Sc6As2S (C2/m)

The starting structure is a calculated one from the Alexandria database (agm005719439).

Method
r2SCAN: meta-GGA DFT (our DFT code), gave the structure
HSE06: hybrid DFT (our DFT code), at the r2SCAN geometry
PBEsol: plane-wave DFT (our DFT code), relaxed for itself
PET-OMAD-S: machine-learned potential, relaxed for itself

Computing times, on virtual CPUs of a shared AMD EPYC server
Method | k-points | One run
r2SCAN (our DFT code) | 9×9×4 | 73 s on 2 CPUs
r2SCAN (GPAW) | 9×9×4 | not given
PBEsol (our DFT code) | 9×9×4 | 63 s on 1 CPU
HSE06 (our DFT code) | 9×9×4 | 1.7 min on 8 CPUs
PET-OMAD-S | n/a | under 1 s on 1 CPU
One run is the wall time to compute the 9-atom cell from scratch, at fixed geometry with those k-points, plus any analysis of its bands, orbitals and charges, which differs between methods.

The formation energy's elemental references include the S8 molecule. HSE06 tends to make a metal's bands too wide and its moments too large, so a GGA is often nearer to measurement. The density of states is a broadened average over interpolated bands, and can be 20% or more from the value at the Fermi level itself.

Structure
The crystal is monoclinic (C2/m). Its primitive cell in extended XYZ format, in Å:
9
Lattice="5.6498 -1.8742 -0.0066 5.6498 1.8742 -0.0066 -0.0343 0 8.6501" pbc="T T T"
S 0 0 0
Sc 0.751 0 2.385
Sc 10.514 0 6.252
Sc 4.038 0 0.506
Sc 7.228 0 8.131
Sc 4.016 0 3.858
Sc 7.25 0 4.779
As 2.825 0 6.486
As 8.441 0 2.151

Properties
Property | Method and value
Formation energy (eV/atom) | r2SCAN gives −1.235, PBEsol gives −1.150, PET-OMAD-S gives −1.165
Volume per atom (Å³) | r2SCAN gives 20.35, PBEsol gives 19.66, PET-OMAD-S gives 19.72
Bulk modulus (GPa) | PBEsol gives 86, PET-OMAD-S gives 79
Density of states at E_F (states/eV per atom) | r2SCAN gives 0.90, HSE06 gives 0.67, PBEsol gives 1.01
Shear modulus (GPa) | PBEsol gives 52, PET-OMAD-S gives 46
Debye temperature from elasticity (K) | PBEsol gives 430, PET-OMAD-S gives 405
Highest phonon at Γ (cm⁻¹) | PBEsol gives 392, PET-OMAD-S gives 388

It has no band gap in r2SCAN, and the states at the Fermi level are mainly Sc d. It has none in HSE06 either.

Stability
At 0 K, PBEsol finds no imaginary vibration at the zone centre.